Relaxed structures: PbSiCS

Sheets with different numbers of (0001) layers were taken from layered PbSiCS, stacked as in the bulk. Indices refer to the conventional cell of the ordered crystal (R3m). Each sheet stands free in vacuum, and its atoms and in-plane lattice relaxed.

PbSiCS (R3m), relaxed in revPBE+D3(BJ)+SOC (VASP):
{"group": "R3m", "cell": {"a": 3.547, "c": 23.302}, "sites": [["C", "3a", 0, 0, 0.401], ["Pb", "3a", 0, 0, 0.0183], ["S", "3a", 0, 0, 0.8561], ["Si", "3a", 0, 0, 0.4746]]}

PbSiCS (R3m), relaxed in PBEsol+D3 (SIESTA):
{"group": "R3m", "cell": {"a": 3.568, "c": 23.539}, "sites": [["C", "3a", 0, 0, 0.4004], ["Pb", "3a", 0, 0, 0.0201], ["S", "3a", 0, 0, 0.8553], ["Si", "3a", 0, 0, 0.4742]]}

A sheet of PbSiCS (R3m), 1 layer, relaxed in PBE+D3(BJ) (GPAW):
4
Lattice="3.5711 0 0 -1.7855 3.0926 0 0 0 16.9503" pbc="T T F"
Pb 0 0 6.489
C 1.786 1.031 7.607
Si 1.786 1.031 9.329
S 0 2.062 10.458

A sheet of PbSiCS (R3m), 1 layer, relaxed in revPBE+D3(BJ)+SOC (VASP):
4
Lattice="3.5607 0 0 -1.7804 3.0837 0 0 0 16.9503" pbc="T T F"
Pb 0 0 6.469
C 1.78 1.028 7.62
Si 1.78 1.028 9.334
S 0 2.056 10.46

A sheet of PbSiCS (R3m), 1 layer, relaxed in PBEsol+D3 (SIESTA):
4
Lattice="3.5738 0 0 -1.7869 3.095 0 0 0 16.9503" pbc="T T F"
Pb 0 0 6.488
C 1.787 1.032 7.599
Si 1.787 1.032 9.334
S 0 2.063 10.462

A sheet of PbSiCS (R3m), 2 layers, relaxed in PBE+D3(BJ) (GPAW):
8
Lattice="3.5693 0 0 -1.7847 3.0911 0 0 0 25.2068" pbc="T T F"
Pb 0 0 6.676
C 1.785 1.03 7.793
Si 1.785 1.03 9.514
S 0 2.061 10.642
Pb 0 2.061 14.562
C 0 0 15.678
Si 0 0 17.4
S 1.785 1.03 18.527

A sheet of PbSiCS (R3m), 2 layers, relaxed in revPBE+D3(BJ)+SOC (VASP):
8
Lattice="3.555 0 0 -1.7775 3.0787 0 0 0 25.2068" pbc="T T F"
Pb 0 0 6.709
C 1.777 1.026 7.86
Si 1.777 1.026 9.574
S 0 2.052 10.698
Pb 0 2.052 14.486
C 0 0 15.637
Si 0 0 17.351
S 1.777 1.026 18.477

A sheet of PbSiCS (R3m), 2 layers, relaxed in PBEsol+D3 (SIESTA):
8
Lattice="3.5725 0 0 -1.7863 3.0939 0 0 0 25.2068" pbc="T T F"
Pb 0 0 6.687
C 1.786 1.031 7.797
Si 1.786 1.031 9.532
S 0 2.063 10.659
Pb 0 2.063 14.549
C 0 0 15.657
Si 0 0 17.392
S 1.786 1.031 18.518
